Computed properties of Sc2Li2Sn (P4/mbm)

This crystal was built from Sc2Ni2Sn (P4/mbm) by replacing Ni by Li.

How was it computed?
PBE: plane-wave DFT (VASP), gave the structure
PET-OMat-S: machine-learned potential, relaxed for itself
r2SCAN: meta-GGA DFT (VASP), relaxed for itself

Computing times, on virtual CPUs of a shared server
Method | k-points | Work | Runs | Total CPU time
PBE (VASP) | 4×4×9 | 6 cells of 10 atoms, relaxed | 27 | 2.1 h
r2SCAN (VASP) | 4×4×9 | 6 cells of 10 atoms, relaxed | 21 | 6.7 h
PET-OMat-S | n/a | 6 cells of 10 atoms, relaxed, some with phonons and elastic constants | 85 | 0.5 min
This crystal was computed as one of a series. A total includes any relaxation, mostly from another method's geometry, and further runs for band edges, spin states, other properties or references, whose cells and meshes can differ.

The cell's proportions changed by 39% as it relaxed. The density of states is a broadened average over interpolated bands, and can be 20% or more from the value at the Fermi level itself.

Where are the atoms?
{"space_group": "P4/mbm (No. 127)", "abc_angstrom": [6.722, 6.722, 4.471], "angles": [90, 90, 90], "sites": [["Sc", "4h", 0.3157, 0.1843, 0.5], ["Li", "4g", 0.1263, 0.3737, 0], ["Sn", "2a", 0, 0, 0]]}

What does the calculation predict?
Formation energy (eV/atom): PBE gives −0.190, PET-OMat-S gives −0.195
Volume per atom (Å³): PBE gives 20.20, PET-OMat-S gives 20.18, r2SCAN gives 20.23
Bulk modulus (GPa): PET-OMat-S gives 46
Density of states at E_F (states/eV per atom): PBE gives 1.24, r2SCAN gives 1.07

It has no band gap in PBE, and the states at the Fermi level are mainly Sc d.

What is known of its stability?
At 0 K, PET-OMat-S finds no imaginary vibration in a supercell of 80 atoms.